Relaxed structures: Ba2SnTiO6

The amount of P in Ba2SnTiO6 was varied, by putting it in place of one O atom in cells of 40 and 10 atoms. In each cell the atoms and the lattice relaxed.

P substituting for O in Ba2SnTiO6 (Fm-3m), 4.17% P, spin-polarized, relaxed in r2SCAN (VASP):
{"group": "P4mm", "cell": {"a": 8.147, "c": 8.431}, "sites": [["Ba", "4d", 0.2387, 0.2387, 0.495], ["Ba", "4d", 0.247, 0.247, 0.9968], ["O", "1a", 0, 0, 0.4983], ["O", "1a", 0, 0, 0.9901], ["O", "1b", 0.5, 0.5, 0.9974], ["O", "2c", 0, 0.5, 0.0016], ["O", "2c", 0, 0.5, 0.4973], ["O", "4e", 0, 0.2418, 0.7473], ["O", "4e", 0, 0.2543, 0.2456], ["O", "4f", 0.2381, 0.5, 0.2322], ["O", "4f", 0.2545, 0.5, 0.7649], ["P", "1b", 0.5, 0.5, 0.5042], ["Sn", "1a", 0, 0, 0.2443], ["Sn", "1b", 0.5, 0.5, 0.2302], ["Sn", "2c", 0, 0.5, 0.7464], ["Ti", "1a", 0, 0, 0.7543], ["Ti", "1b", 0.5, 0.5, 0.7767], ["Ti", "2c", 0, 0.5, 0.2355]]}

P substituting for O in Ba2SnTiO6 (Fm-3m), 4.17% P, spin-polarized, relaxed in PBEsol (VASP):
{"group": "P4mm", "cell": {"a": 8.11, "c": 8.378}, "sites": [["Ba", "4d", 0.2532, 0.2532, 0.0028], ["Ba", "4d", 0.261, 0.261, 0.5051], ["O", "1a", 0, 0, 0.0027], ["O", "1b", 0.5, 0.5, 0.0108], ["O", "1b", 0.5, 0.5, 0.4995], ["O", "2c", 0, 0.5, 0.5051], ["O", "2c", 0, 0.5, 0.9982], ["O", "4e", 0, 0.2446, 0.2353], ["O", "4e", 0, 0.2625, 0.7682], ["O", "4f", 0.2452, 0.5, 0.7533], ["O", "4f", 0.2585, 0.5, 0.2537], ["P", "1a", 0, 0, 0.4949], ["Sn", "1a", 0, 0, 0.7691], ["Sn", "1b", 0.5, 0.5, 0.7557], ["Sn", "2c", 0, 0.5, 0.2535], ["Ti", "1a", 0, 0, 0.2227], ["Ti", "1b", 0.5, 0.5, 0.2477], ["Ti", "2c", 0, 0.5, 0.7625]]}

P substituting for O in Ba2SnTiO6 (Fm-3m), 16.7% P, relaxed in r2SCAN (VASP):
10
Lattice="-2.9132 1.682 4.7573 0.263 -3.5158 4.972 3.1763 1.5301 4.972" pbc="T T T"
O -1.46 0.843 2.417
O 0.132 -1.688 2.578
O 1.528 0.729 2.578
Ti -0.007 0.004 3.604
Ba -2.892 1.67 4.816
O -1.263 -0.882 4.857
O 0.132 1.535 4.857
P 1.712 -0.988 5.007
Ba 0.285 -0.164 7.41
Sn 0.513 -0.296 11.164

P substituting for O in Ba2SnTiO6 (Fm-3m), 16.7% P, relaxed in PBEsol (VASP):
10
Lattice="-2.8994 1.674 4.7348 0.2562 -3.4959 4.9439 3.1556 1.5261 4.9439" pbc="T T T"
Ba 0.02 -0.012 0.058
O -1.446 0.835 2.411
O 0.132 -1.673 2.571
O 1.515 0.722 2.571
Ti -0.022 0.013 3.574
O -1.25 -0.875 4.829
O 0.132 1.52 4.829
P 1.694 -0.978 4.975
Ba 0.276 -0.16 7.369
Sn 0.5 -0.289 11.103

P substituting for O in Ba2SnTiO6 (Fm-3m), 16.7% P, relaxed in LDA (ABINIT):
10
Lattice="-2.8758 1.6604 4.6962 0.2499 -3.4651 4.9003 3.1258 1.5161 4.9003" pbc="T T T"
O -1.432 0.827 2.394
O 0.13 -1.657 2.55
O 1.5 0.716 2.55
Ti -0.027 0.015 3.541
O -1.241 -0.866 4.788
O 0.13 1.507 4.788
Ba -2.855 1.649 4.754
P 1.673 -0.966 4.929
Ba 0.27 -0.156 7.306
Sn 0.489 -0.282 11.007
